Relaxed structures: MnTe2

Films of MnTe2 with (001) faces were cut to different thicknesses. Each has the bulk's composition, and bare surfaces. The in-plane lattice was held at the bulk's, and all atoms relaxed.

The (001) surface of MnTe2 (Pa-3), 6.4 Å film, spin-polarized, relaxed in PBE (VASP):
12
Lattice="6.6784 0 0 0 6.6784 0 0 0 17.898" pbc="T T F"
Te 5.682 0.995 6.391
Te 4.336 4.334 6.391
Mn 6.49 3.26 7.594
Mn 3.528 6.599 7.594
Te 2.419 2.423 7.754
Te 0.92 5.763 7.754
Te 5.758 2.423 10.144
Te 4.259 5.763 10.144
Mn 3.15 3.26 10.304
Mn 0.189 6.599 10.304
Te 2.343 0.995 11.507
Te 0.996 4.334 11.507

The (001) surface of MnTe2 (Pa-3), 9.6 Å film, spin-polarized, relaxed in PBE (VASP):
18
Lattice="6.6784 0 0 0 6.6784 0 0 0 21.0983" pbc="T T F"
Te 5.722 1.043 6.236
Te 4.295 4.382 6.236
Mn 3.462 0.024 7.296
Mn 6.556 3.364 7.296
Te 2.441 2.518 7.796
Te 0.898 5.857 7.796
Te 5.768 2.429 9.766
Te 4.25 5.768 9.766
Mn 0 0 10.549
Mn 3.339 3.339 10.549
Te 2.428 0.91 11.332
Te 0.911 4.249 11.332
Te 5.78 0.821 13.303
Te 4.237 4.16 13.303
Mn 0.123 3.315 13.802
Mn 3.217 6.654 13.802
Te 2.383 2.296 14.862
Te 0.956 5.636 14.862

The (001) surface of MnTe2 (Pa-3), 12.8 Å film, spin-polarized, relaxed in PBE (VASP):
24
Lattice="6.6784 0 0 0 6.6784 0 0 0 24.2986" pbc="T T F"
Te 5.689 1.113 6.208
Te 4.328 4.453 6.208
Mn 3.478 0.073 7.305
Mn 6.539 3.412 7.305
Te 2.423 2.554 7.827
Te 0.916 5.893 7.827
Te 5.745 2.31 9.693
Te 4.273 5.649 9.693
Mn 3.278 3.202 10.412
Mn 0.061 6.541 10.412
Te 2.474 0.765 11.361
Te 0.865 4.105 11.361
Te 5.814 0.765 12.937
Te 4.204 4.105 12.937
Mn 6.617 3.202 13.887
Mn 3.4 6.541 13.887
Te 2.405 2.31 14.606
Te 0.934 5.649 14.606
Te 5.762 2.554 16.472
Te 4.255 5.893 16.472
Mn 0.139 0.073 16.994
Mn 3.2 3.412 16.994
Te 2.35 1.113 18.091
Te 0.989 4.453 18.091
